Trigonal Cd3Be5S4Se4 from first principles

This crystal was derived from Cd3Zn5S4Se4 (P3m1; itself made from ZnS by substitution) by replacing Zn by Be.

How was it computed?
r2SCAN: meta-GGA DFT (our DFT code), gave the structure
HSE06: hybrid DFT (VASP), at the r2SCAN geometry
PBEsol: plane-wave DFT (our DFT code), relaxed for itself

Computing times, on virtual CPUs of a shared Intel Xeon server
Method | k-points | One run
r2SCAN (our DFT code) | 8×8×1 | 2.1 min on 1 CPU
r2SCAN (VASP) | 8×8×1 | not given
PBEsol (our DFT code) | 8×8×1 | 72 s on 1 CPU
HSE06 (VASP) | 5×5×1 | not given
r2SCAN0 (our DFT code) | 5×5×1 | 2.2 min on 2 CPUs
One run is the wall time to compute the 16-atom cell from scratch, at fixed geometry with those k-points, plus any analysis of its bands, orbitals and charges, which differs between methods.

The formation energy's elemental references include the S8 molecule.

What does the calculation predict?
Property | Method and value
Band gap (eV) | r2SCAN gives 1.23, HSE06 gives 1.72, PBEsol gives 0.73
Formation energy (eV/atom) | r2SCAN gives −0.827, PBEsol gives −0.684
Volume per atom (Å³) | r2SCAN gives 19.66, PBEsol gives 19.19
Harmonic-mean electron mass (m_e) | r2SCAN gives 0.300, PBEsol gives 0.210

In r2SCAN the gap is direct; the valence edge is mainly Se p. r2SCAN0 typically makes a semiconductor's gap 0.7 eV too wide. The hybrid r2SCAN0 in our DFT code disagrees on the band gap, giving 2.63 eV.

What is known of its stability?
At 0 K, the machine-learned potential MACE-MPA-0 finds no imaginary vibration in a supercell of 64 atoms.

Where are the atoms?
The crystal is trigonal (P3m1). Its primitive cell in POSCAR format:
Cd3Be5S4Se4
1.0
3.7637 0 0
-1.8818 3.2594 0
0 0 25.6391
S Be Se Cd
4 5 4 3
Direct
0.6667 0.3333 0.9844
0.3333 0.6667 0.2444
0.6667 0.3333 0.3514
0.6667 0.3333 0.6864
0 0 0.0083
0.6667 0.3333 0.2698
0.3333 0.6667 0.3761
0 0 0.4909
0.6667 0.3333 0.6058
0 0 0.5772
0.3333 0.6667 0.8332
0.3333 0.6667 0.4624
0 0 0.0941
0.3333 0.6667 0.7324
0.3333 0.6667 0.147
0.6667 0.3333 0.8868